Crystal record: K2H2S (C2/c)

K2H2S was derived from K2H2Te (C2/c) by replacing Te by S.

The geometry is from HSE06 (our DFT code, 420 eV cutoff) under symmetry constraints. Values from r2SCAN (our DFT code), r2SCAN+SOC (our DFT code) and PBEsol+SOC (our DFT code) follow a separate relaxation.

Computing times, on virtual CPUs of a shared AMD EPYC server
Method | k-points | One run
HSE06 (our DFT code) | 5×5×3 | 52 s on 2 CPUs
r2SCAN (our DFT code) | 5×5×3 | 30 s on 1 CPU
PBEsol+SOC (our DFT code) | 5×5×3 | 33 s on 1 CPU
r2SCAN+SOC (our DFT code) | 5×5×3 | 59 s on 1 CPU
SCAN+rVV10 (VASP) | 5×5×3 | not given
DD-RSH-CAM (our DFT code) | 3×3×2 | 48 s on 1 CPU
One run is the wall time to compute the 10-atom cell from scratch, at fixed geometry with those k-points, plus any analysis of its bands, orbitals and charges, which differs between methods. One run of DD-RSH-CAM (our DFT code) leaves out the run for its permittivity.

The formation energy's elemental references include the S8 molecule.

data_K2H2S
_symmetry_space_group_name_H-M 'C2/c'
_symmetry_Int_Tables_number 15
_cell_length_a 9.286
_cell_length_b 5.249
_cell_length_c 9.165
_cell_angle_alpha 90
_cell_angle_beta 110.96
_cell_angle_gamma 90
loop_
_atom_site_label
_atom_site_fract_x
_atom_site_fract_y
_atom_site_fract_z
H1 0.2209 0.2999 0.4791
K1 0.1265 0.2348 0.1266
S1 0 0.7267 0.25

Property | HSE06 | r2SCAN | r2SCAN+SOC | PBEsol+SOC
Band gap (eV) | 4.78 | 4.19 | 4.19 | 3.68
Formation energy (eV/atom) | −0.681 | −0.768 | −0.768 | −0.657
Volume per atom (Å³) | 20.86 | 20.52 | 20.51 | 19.88
Bulk modulus (GPa) | n/a | n/a | n/a | 20
Harmonic-mean electron mass (m_e) | n/a | 0.761 | 0.760 | 0.722
Shear modulus (GPa) | n/a | n/a | n/a | 9
Debye temperature from elasticity (K) | n/a | n/a | n/a | 269
Highest TO phonon at Γ (cm⁻¹) | 4266 | 4229 | n/a | 3966

In HSE06 the gap is indirect. The machine-learned potential MACE-MPA-0 disagrees on the volume per atom, giving 23.56 Å³. The hybrid DD-RSH-CAM in our DFT code disagrees on the band gap, giving 6.27 eV.

At 0 K, HSE06 finds a vibration that is very soft or unstable, though r2SCAN finds no imaginary vibration at the zone centre.